Relaxed structures: Pt6GeSi2

Biaxial strain was applied to Pt6GeSi2 in the (0001) plane. Positive strain is tensile. The atoms and the rest of the lattice relaxed, so that the only stress is the imposed one.

Pt6GeSi2 (P31m), unstable to distortion according to a learned potential, relaxed in r2SCAN+rVV10 (VASP):
{"group": "P31m", "cell": {"a": 6.579, "c": 3.604}, "sites": [["Ge", "1a", 0, 0, 0.4833], ["Pt", "3c", 0, 0.3796, 0.4776], ["Pt", "3c", 0, 0.7075, 0.9748], ["Si", "2b", "1/3", "2/3", 0.0798]]}

Pt6GeSi2 (P31m), +0.75% biaxial strain in the (0001) plane, relaxed in PBEsol (Quantum ESPRESSO) (doubtful):
{"group": "P31m", "cell": {"a": 6.647, "c": 3.456}, "sites": [["Ge", "1a", 0, 0, 0.4965], ["Pt", "3c", 0, 0.3786, 0.4956], ["Pt", "3c", 0, 0.7073, 0.9953], ["Si", "2b", "1/3", "2/3", 0.0154]]}

Pt6GeSi2 (P31m), +0.75% biaxial strain in the (0001) plane, relaxed in r2SCAN+rVV10 (VASP):
{"group": "P31m", "cell": {"a": 6.628, "c": 3.562}, "sites": [["Ge", "1a", 0, 0, 0.4831], ["Pt", "3c", 0, 0.377, 0.4772], ["Pt", "3c", 0, 0.7045, 0.975], ["Si", "2b", "1/3", "2/3", 0.0802]]}

Pt6GeSi2 (P31m), +1.5% biaxial strain in the (0001) plane, relaxed in PBEsol (Quantum ESPRESSO) (doubtful):
{"group": "P31m", "cell": {"a": 6.697, "c": 3.415}, "sites": [["Ge", "1a", 0, 0, 0.4966], ["Pt", "3c", 0, 0.3763, 0.4956], ["Pt", "3c", 0, 0.7046, 0.9954], ["Si", "2b", "1/3", "2/3", 0.0152]]}

Pt6GeSi2 (P31m), +1.5% biaxial strain in the (0001) plane, relaxed in r2SCAN+rVV10 (VASP):
{"group": "P31m", "cell": {"a": 6.678, "c": 3.52}, "sites": [["Ge", "1a", 0, 0, 0.482], ["Pt", "3c", 0, 0.3745, 0.4766], ["Pt", "3c", 0, 0.7015, 0.9749], ["Si", "2b", "1/3", "2/3", 0.0817]]}

Pt6GeSi2 (P31m), +2.25% biaxial strain in the (0001) plane, relaxed in PBEsol (Quantum ESPRESSO) (doubtful):
{"group": "P31m", "cell": {"a": 6.746, "c": 3.373}, "sites": [["Ge", "1a", 0, 0, 0.4959], ["Pt", "3c", 0, 0.3736, 0.4944], ["Pt", "3c", 0, 0.7015, 0.9944], ["Si", "2b", "1/3", "2/3", 0.0188]]}

Pt6GeSi2 (P31m), +2.25% biaxial strain in the (0001) plane, relaxed in r2SCAN+rVV10 (VASP):
{"group": "P31m", "cell": {"a": 6.727, "c": 3.473}, "sites": [["Ge", "1a", 0, 0, 0.4825], ["Pt", "3c", 0, 0.3725, 0.477], ["Pt", "3c", 0, 0.6995, 0.9762], ["Si", "2b", "1/3", "2/3", 0.0789]]}

Pt6GeSi2 (P31m), +2.25% biaxial strain in the (0001) plane, other dimensions held, relaxed in PBEsol (Quantum ESPRESSO) (doubtful):
{"group": "P31m", "cell": {"a": 6.746, "c": 3.512}, "sites": [["Ge", "1a", 0, 0, 0.48], ["Pt", "3c", 0, 0.3702, 0.4736], ["Pt", "3c", 0, 0.6963, 0.9719], ["Si", "2b", "1/3", "2/3", 0.0918]]}

Pt6GeSi2 (P31m), +2.25% biaxial strain in the (0001) plane, other dimensions held, relaxed in r2SCAN+rVV10 (VASP):
{"group": "P31m", "cell": {"a": 6.727, "c": 3.603}, "sites": [["Ge", "1a", 0, 0, 0.4819], ["Pt", "3c", 0, 0.3695, 0.4682], ["Pt", "3c", 0, 0.6945, 0.9665], ["Si", "2b", "1/3", "2/3", 0.107]]}
